Relaxed structures: InGa3As4

In InGa3As4, one In atom in 4 was replaced by Al or Ge. All runs used one cell of 32 atoms, in which the atoms and the lattice relaxed.

InGa3As4 (Pmm2), relaxed in SG4 (VASP):
{"group": "Pmm2", "cell": {"a": 4.065, "b": 8.149, "c": 5.769}, "sites": [["As", "1a", 0, 0, 0.7801], ["As", "1b", 0, 0.5, 0.7414], ["As", "2h", 0.5, 0.2628, 0.2402], ["Ga", "1d", 0.5, 0.5, 0.4985], ["Ga", "2g", 0, 0.2584, 0.9997], ["In", "1c", 0.5, 0, 0.4999]]}

Al substituting for In in InGa3As4 (Pmm2), 1 in 4, relaxed in r2SCAN (our DFT code):
{"group": "Fmm2", "cell": {"a": 16.242, "b": 16.267, "c": 11.51}, "sites": [["Al", "4a", 0, 0, 0.8735], ["As", "8c", 0, 0.1246, 0.9978], ["As", "8c", 0, 0.1326, 0.5048], ["As", "8d", 0.1185, 0, 0.742], ["As", "8d", 0.1259, 0, 0.2356], ["As", "16e", 0.1246, 0.2491, 0.2534], ["As", "16e", 0.2493, 0.131, 0.5059], ["Ga", "8b", 0.25, 0.25, 0.376], ["Ga", "8c", 0, 0.2481, 0.8757], ["Ga", "16e", 0.124, 0.1284, 0.6272], ["Ga", "16e", 0.1241, 0.1279, 0.1229], ["In", "4a", 0, 0, 0.3752], ["In", "8d", 0.2482, 0, 0.8749]]}

Al substituting for In in InGa3As4 (Pmm2), 1 in 4, relaxed in PBEsol (our DFT code):
{"group": "Fmm2", "cell": {"a": 16.212, "b": 16.236, "c": 11.487}, "sites": [["Al", "4a", 0, 0, 0.8738], ["As", "8c", 0, 0.1247, 0.9981], ["As", "8c", 0, 0.1324, 0.5047], ["As", "8d", 0.1186, 0, 0.7418], ["As", "8d", 0.1259, 0, 0.2358], ["As", "16e", 0.1247, 0.2492, 0.2533], ["As", "16e", 0.2493, 0.1309, 0.5058], ["Ga", "8b", 0.25, 0.25, 0.3758], ["Ga", "8c", 0, 0.2481, 0.8756], ["Ga", "16e", 0.124, 0.1284, 0.6271], ["Ga", "16e", 0.1241, 0.1279, 0.123], ["In", "4a", 0, 0, 0.3753], ["In", "8d", 0.2481, 0, 0.8749]]}

Al substituting for In in InGa3As4 (Pmm2), 1 in 4, relaxed in SG4 (VASP):
{"group": "Fmm2", "cell": {"a": 16.193, "b": 16.22, "c": 11.477}, "sites": [["Al", "4a", 0, 0, 0.8738], ["As", "8c", 0, 0.1246, 0.998], ["As", "8c", 0, 0.1326, 0.5048], ["As", "8d", 0.1184, 0, 0.7417], ["As", "8d", 0.126, 0, 0.2356], ["As", "16e", 0.1246, 0.2491, 0.2534], ["As", "16e", 0.2493, 0.1311, 0.506], ["Ga", "8b", 0.25, 0.25, 0.3757], ["Ga", "8c", 0, 0.248, 0.8755], ["Ga", "16e", 0.124, 0.1285, 0.6272], ["Ga", "16e", 0.1241, 0.128, 0.1229], ["In", "4a", 0, 0, 0.3754], ["In", "8d", 0.248, 0, 0.8751]]}

Ge substituting for In in InGa3As4 (Pmm2), 1 in 4, relaxed in r2SCAN (our DFT code):
{"group": "Fmm2", "cell": {"a": 16.276, "b": 16.331, "c": 11.564}, "sites": [["As", "8c", 0, 0.1273, 0.0003], ["As", "8c", 0, 0.1325, 0.5043], ["As", "8d", 0.12, 0, 0.7397], ["As", "8d", 0.126, 0, 0.2357], ["As", "16e", 0.1248, 0.249, 0.2535], ["As", "16e", 0.249, 0.1311, 0.5057], ["Ga", "8b", 0.25, 0.25, 0.3762], ["Ga", "8c", 0, 0.2488, 0.8744], ["Ga", "16e", 0.1235, 0.1296, 0.6265], ["Ga", "16e", 0.1252, 0.1278, 0.1237], ["Ge", "4a", 0, 0, 0.8735], ["In", "4a", 0, 0, 0.3752], ["In", "8d", 0.2485, 0, 0.8761]]}

Ge substituting for In in InGa3As4 (Pmm2), 1 in 4, relaxed in PBEsol (our DFT code):
{"group": "Fmm2", "cell": {"a": 16.254, "b": 16.294, "c": 11.539}, "sites": [["As", "8c", 0, 0.1268, 0.9999], ["As", "8c", 0, 0.1326, 0.5042], ["As", "8d", 0.12, 0, 0.7402], ["As", "8d", 0.1261, 0, 0.2361], ["As", "16e", 0.1248, 0.2488, 0.2533], ["As", "16e", 0.2488, 0.131, 0.5059], ["Ga", "8b", 0.25, 0.25, 0.376], ["Ga", "8c", 0, 0.2487, 0.8739], ["Ga", "16e", 0.1234, 0.1297, 0.6268], ["Ga", "16e", 0.1253, 0.1275, 0.1234], ["Ge", "4a", 0, 0, 0.8736], ["In", "4a", 0, 0, 0.3754], ["In", "8d", 0.2486, 0, 0.8764]]}

Ge substituting for In in InGa3As4 (Pmm2), 1 in 4, relaxed in SG4 (VASP):
{"group": "Fmm2", "cell": {"a": 16.231, "b": 16.273, "c": 11.525}, "sites": [["As", "8c", 0, 0.1267, 0.9998], ["As", "8c", 0, 0.1327, 0.5043], ["As", "8d", 0.1198, 0, 0.74], ["As", "8d", 0.1261, 0, 0.2358], ["As", "16e", 0.1248, 0.2487, 0.2534], ["As", "16e", 0.2488, 0.1311, 0.506], ["Ga", "8b", 0.25, 0.25, 0.3759], ["Ga", "8c", 0, 0.2486, 0.8739], ["Ga", "16e", 0.1233, 0.1298, 0.6269], ["Ga", "16e", 0.1252, 0.1276, 0.1233], ["Ge", "4a", 0, 0, 0.8736], ["In", "4a", 0, 0, 0.3755], ["In", "8d", 0.2485, 0, 0.8765]]}
